Trigonal CoAg2Cu from first principles

The starting structure is that of Ag (Fm-3m), with 1/4 of the Ag replaced by Co and 1/4 of the Ag replaced by Cu in one ordered arrangement.

Structure relaxed by PBE in the program VASP. Also run on that structure: TPSS (VASP) and PBEsol (Quantum ESPRESSO). Relaxed separately: the machine-learned potential PET-OMat-S.

Computing times, on virtual CPUs of a shared server
Method | k-points | One run
PBE (VASP) | 15×15×15 | not given
PBEsol (Quantum ESPRESSO) | 15×15×15 | 3.5 min on 16 CPUs
TPSS (VASP) | 15×15×15 | not given
PET-OMat-S | n/a | under 1 s on 1 CPU
One run is the wall time to compute the 4-atom cell from scratch, at fixed geometry with those k-points, plus any analysis of its bands, orbitals and charges, which differs between methods.

The density of states is a broadened average over interpolated bands, and can be 20% or more from the value at the Fermi level itself. The Fermi velocity is from interpolated bands, which at times puts it 10 to 20% too low. The spins were started parallel, and another order may lie lower. The k-mesh alone can make changes of about 3% in the density of states, so its trend here is hardly resolved.

Formation energy (eV/atom): PBE gives 0.241, PET-OMat-S gives 0.241
Spin moment per atom (μB): PBE gives 0.42, TPSS gives 0.44, PBEsol gives 0.44
Volume per atom (Å³): PBE gives 14.80, PET-OMat-S gives 14.73
Bulk modulus (GPa): PET-OMat-S gives 117
Density of states at E_F (states/eV per atom): PBE gives 0.71, TPSS gives 0.61, PBEsol gives 0.79
Mean Fermi velocity (10⁵ m/s): PBE gives 4.2, TPSS gives 4.7, PBEsol gives 3.9

It has no band gap in PBE, and the states at the Fermi level are mainly Co d. Local-orbital LDA in the program SIESTA disagrees on the volume per atom, giving 13.51 Å³.

At 0 K, PET-OMat-S finds no imaginary vibration in a supercell of 64 atoms. In PBE it is unstable against its elements.

The crystal is trigonal (R3m). Its primitive cell in fractional coordinates:
a, b, c = 2.756, 2.756, 9.138 Å; α, β, γ = 98.67°, 98.67°, 60°
Co 0.2554 0.2554 0.7661
Cu 0.9944 0.9944 0.9833
Ag 0.745 0.745 0.2349
Ag 0.5052 0.5052 0.5157